Relaxed structures: MgZn4S5

The amount of I in MgZn4S5 was varied, by putting it in place of one S atom (site 1 of 5) in cells of 40 and 10 atoms. In each cell the atoms and the lattice relaxed.

MgZn4S5 (R3m), relaxed in LDA (VASP):
{"group": "R3m", "cell": {"a": 3.786, "c": 46.573}, "sites": [["Mg", "3a", 0, 0, 0.9997], ["S", "3a", 0, 0, 0.15], ["S", "3a", 0, 0, 0.3527], ["S", "3a", 0, 0, 0.5487], ["S", "3a", 0, 0, 0.7513], ["S", "3a", 0, 0, 0.9476], ["Zn", "3a", 0, 0, 0.1994], ["Zn", "3a", 0, 0, 0.402], ["Zn", "3a", 0, 0, 0.598], ["Zn", "3a", 0, 0, 0.8007]]}

I substituting for S (site 1 of 5) in MgZn4S5 (R3m), 5% I, relaxed in LDA (VASP):
{"group": "R3m", "cell": {"a": 7.627, "c": 47.063}, "sites": [["I", "3a", 0, 0, 0.0543], ["Mg", "3a", 0, 0, 0.9957], ["Mg", "9b", 0.0025, 0.5013, 0.9989], ["S", "3a", 0, 0, 0.2475], ["S", "3a", 0, 0, 0.4512], ["S", "3a", 0, 0, 0.6472], ["S", "3a", 0, 0, 0.8518], ["S", "9b", 0.0018, 0.5009, 0.2484], ["S", "9b", 0.0022, 0.5011, 0.4532], ["S", "9b", 0.0126, 0.5063, 0.0505], ["S", "9b", 0.1673, 0.3346, 0.1833], ["S", "9b", 0.1682, 0.3364, 0.9789], ["Zn", "3a", 0, 0, 0.1986], ["Zn", "3a", 0, 0, 0.4024], ["Zn", "3a", 0, 0, 0.5981], ["Zn", "3a", 0, 0, 0.8032], ["Zn", "9b", 0.0023, 0.5012, 0.1995], ["Zn", "9b", 0.0862, 0.5431, 0.4062], ["Zn", "9b", 0.1671, 0.3343, 0.93], ["Zn", "9b", 0.1674, 0.3349, 0.1344]]}

I substituting for S (site 1 of 5) in MgZn4S5 (R3m), 20% I, relaxed in LDA (VASP):
10
Lattice="1.9118 3.3113 0 -1.9118 3.3113 0 0 -2.2075 16.9223" pbc="T T T"
Mg 0 0 0.512
S 0 2.208 1.385
Zn 0 2.208 3.7
S 0 4.415 4.419
Zn 0 4.415 6.729
S 0 0 7.451
Zn 0 0 9.753
S 0 2.208 10.491
Zn 0 2.208 12.848
I 0 4.415 14.632
